Computed properties of PbZnBiI (P-6m2)

PbZnBiI was derived from PbZnBiBr (P-6m2; itself made from InSe by substitution) by replacing Br by I.

Structure relaxed by rev-vdW-DF2 in the program VASP.

Computing times, on virtual CPUs of a shared server
Method | k-points | One run
rev-vdW-DF2 (VASP) | 11×11×2 | 3.2 min on 12 CPUs
One run is the wall time to compute the 8-atom cell from scratch, at fixed geometry with those k-points, plus any analysis of its bands, orbitals and charges, which differs between methods.

A machine-learned potential finds that this structure, once disturbed, distorts and gains at least 38 meV per atom. The density of states is a broadened average over interpolated bands, and can be 20% or more from the value at the Fermi level itself. The formation energy's elemental references include the I2 molecule.

The crystal is hexagonal (P-6m2). Its primitive cell in extended XYZ format, in Å:
8
Lattice="3.9105 0 0 -1.9553 3.3866 0 0 0 21.0894" pbc="T T T"
Zn 0 0 1.177
Zn 0 0 19.912
I 0 2.258 18.312
I 0 2.258 2.777
Pb 0 2.258 12.499
Pb 0 2.258 8.59
Bi 0 0 6.37
Bi 0 0 14.72

Method | Formation energy (eV/atom) | Volume per atom (Å³) | Density of states at E_F (states/eV per atom)
rev-vdW-DF2 | −0.147 | 34.91 | 0.27

It has no band gap in rev-vdW-DF2, and the states at the Fermi level are mainly Bi p and Pb p. Local-orbital LDA in the program SIESTA disagrees on the volume per atom, giving 31.36 Å³.